Relaxed structures: HgZn4S2Se3

In HgZn4S2Se3, a fraction x of the Zn atoms was replaced by Cd. Every composition used one cell of 20 atoms with 8 of these sites, and the atoms and the lattice relaxed.

HgZn4S2Se3 (Cm), relaxed in r2SCAN (VASP):
{"group": "Cm", "cell": {"a": 6.92, "b": 4.001, "c": 16.557, "beta": 97.99}, "sites": [["Hg", "2a", 0.0983, 0.5, 0.7951], ["S", "2a", 0.2438, 0, 0.7314], ["S", "2a", 0.3516, 0.5, 0.5483], ["Se", "2a", 0.0495, 0, 0.1553], ["Se", "2a", 0.1508, 0.5, 0.9559], ["Se", "2a", 0.4526, 0, 0.3552], ["Zn", "2a", 0.0009, 0, 0.0059], ["Zn", "2a", 0.1995, 0, 0.5901], ["Zn", "2a", 0.3035, 0.5, 0.4064], ["Zn", "2a", 0.3996, 0, 0.2062]]}

HgZn4S2Se3 (Cm), relaxed in PBEsol (VASP):
{"group": "Cm", "cell": {"a": 6.884, "b": 3.983, "c": 16.448, "beta": 97.94}, "sites": [["Hg", "2a", 0.0982, 0.5, 0.7946], ["S", "2a", 0.2439, 0, 0.7318], ["S", "2a", 0.3496, 0.5, 0.5488], ["Se", "2a", 0.0516, 0, 0.1554], ["Se", "2a", 0.1515, 0.5, 0.9555], ["Se", "2a", 0.4521, 0, 0.3554], ["Zn", "2a", 0.0017, 0, 0.0058], ["Zn", "2a", 0.1967, 0, 0.59], ["Zn", "2a", 0.3027, 0.5, 0.4065], ["Zn", "2a", 0.4019, 0, 0.2061]]}

Hg2Zn7CdS4Se6 (Cm), relaxed in PBEsol (VASP):
{"group": "Cm", "cell": {"a": 32.944, "b": 4.011, "c": 6.946, "beta": 94.04}, "sites": [["Cd", "2a", 0.4958, 0.5, 0.9986], ["Hg", "2a", 0.1036, 0, 0.7001], ["Hg", "2a", 0.1068, 0.5, 0.2029], ["S", "2a", 0.1346, 0.5, 0.8759], ["S", "2a", 0.1359, 0, 0.3811], ["S", "2a", 0.2254, 0.5, 0.5756], ["S", "2a", 0.2257, 0, 0.0752], ["Se", "2a", 0.0238, 0, 0.6592], ["Se", "2a", 0.027, 0.5, 0.1912], ["Se", "2a", 0.3205, 0, 0.7722], ["Se", "2a", 0.3213, 0.5, 0.2757], ["Se", "2a", 0.4168, 0.5, 0.9721], ["Se", "2a", 0.4222, 0, 0.4741], ["Zn", "2a", 0.2052, 0.5, 0.9016], ["Zn", "2a", 0.206, 0, 0.4023], ["Zn", "2a", 0.2958, 0.5, 0.5988], ["Zn", "2a", 0.2965, 0, 0.0994], ["Zn", "2a", 0.3945, 0, 0.7937], ["Zn", "2a", 0.3956, 0.5, 0.3027], ["Zn", "2a", 0.4971, 0, 0.4978]]}

Hg2Zn3Cd5S4Se6 (Cm), relaxed in PBEsol (VASP):
{"group": "Cm", "cell": {"a": 33.893, "b": 4.131, "c": 7.194, "beta": 93.71}, "sites": [["Cd", "2a", 0.0011, 0.5, 0.5044], ["Cd", "2a", 0.0021, 0, 0.9952], ["Cd", "2a", 0.1043, 0.5, 0.205], ["Cd", "2a", 0.2043, 0.5, 0.9013], ["Cd", "2a", 0.2959, 0.5, 0.5989], ["Hg", "2a", 0.3923, 0, 0.8052], ["Hg", "2a", 0.3946, 0.5, 0.2952], ["S", "2a", 0.2734, 0, 0.4091], ["S", "2a", 0.279, 0.5, 0.9441], ["S", "2a", 0.3659, 0, 0.1271], ["S", "2a", 0.3702, 0.5, 0.6224], ["Se", "2a", 0.0791, 0.5, 0.542], ["Se", "2a", 0.0795, 0, 0.0068], ["Se", "2a", 0.1771, 0, 0.7066], ["Se", "2a", 0.1816, 0.5, 0.2426], ["Se", "2a", 0.4706, 0, 0.8257], ["Se", "2a", 0.4726, 0.5, 0.3207], ["Zn", "2a", 0.1045, 0, 0.6951], ["Zn", "2a", 0.2049, 0, 0.3991], ["Zn", "2a", 0.297, 0, 0.1035]]}

Hg2ZnCd7S4Se6 (Cm), relaxed in PBEsol (VASP):
{"group": "Cm", "cell": {"a": 34.418, "b": 4.209, "c": 7.293, "beta": 94.05}, "sites": [["Cd", "2a", 0.0006, 0, 0.9986], ["Cd", "2a", 0.1033, 0, 0.6974], ["Cd", "2a", 0.1052, 0.5, 0.2047], ["Cd", "2a", 0.2037, 0.5, 0.9035], ["Cd", "2a", 0.2968, 0.5, 0.596], ["Cd", "2a", 0.2978, 0, 0.1021], ["Cd", "2a", 0.4987, 0, 0.5006], ["Hg", "2a", 0.394, 0, 0.7988], ["Hg", "2a", 0.3952, 0.5, 0.2985], ["S", "2a", 0.2727, 0, 0.4237], ["S", "2a", 0.2771, 0.5, 0.9258], ["S", "2a", 0.3706, 0.5, 0.622], ["S", "2a", 0.3714, 0, 0.1255], ["Se", "2a", 0.0751, 0.5, 0.5238], ["Se", "2a", 0.0774, 0, 0.0259], ["Se", "2a", 0.1798, 0, 0.7095], ["Se", "2a", 0.182, 0.5, 0.2445], ["Se", "2a", 0.4716, 0, 0.8254], ["Se", "2a", 0.4722, 0.5, 0.3218], ["Zn", "2a", 0.205, 0, 0.4018]]}

HgCd4S2Se3 (Cm), relaxed in r2SCAN (VASP):
{"group": "Cm", "cell": {"a": 7.405, "b": 4.28, "c": 17.614, "beta": 98.0}, "sites": [["Cd", "2a", 0.1996, 0, 0.5989], ["Cd", "2a", 0.3032, 0.5, 0.4093], ["Cd", "2a", 0.4012, 0, 0.2035], ["Cd", "2a", 0.4993, 0.5, 0.9975], ["Hg", "2a", 0.0965, 0.5, 0.7908], ["S", "2a", 0.2482, 0, 0.7451], ["S", "2a", 0.3518, 0.5, 0.5553], ["Se", "2a", 0.05, 0, 0.1497], ["Se", "2a", 0.1482, 0.5, 0.9443], ["Se", "2a", 0.4519, 0, 0.3555]]}

HgCd4S2Se3 (Cm), relaxed in PBEsol (VASP):
{"group": "Cm", "cell": {"a": 7.344, "b": 4.246, "c": 17.472, "beta": 97.98}, "sites": [["Cd", "2a", 0.1997, 0, 0.5988], ["Cd", "2a", 0.3031, 0.5, 0.4096], ["Cd", "2a", 0.4012, 0, 0.2036], ["Cd", "2a", 0.4994, 0.5, 0.9975], ["Hg", "2a", 0.0965, 0.5, 0.7904], ["S", "2a", 0.2482, 0, 0.7451], ["S", "2a", 0.3519, 0.5, 0.5555], ["Se", "2a", 0.0499, 0, 0.1498], ["Se", "2a", 0.1482, 0.5, 0.9441], ["Se", "2a", 0.4518, 0, 0.3556]]}
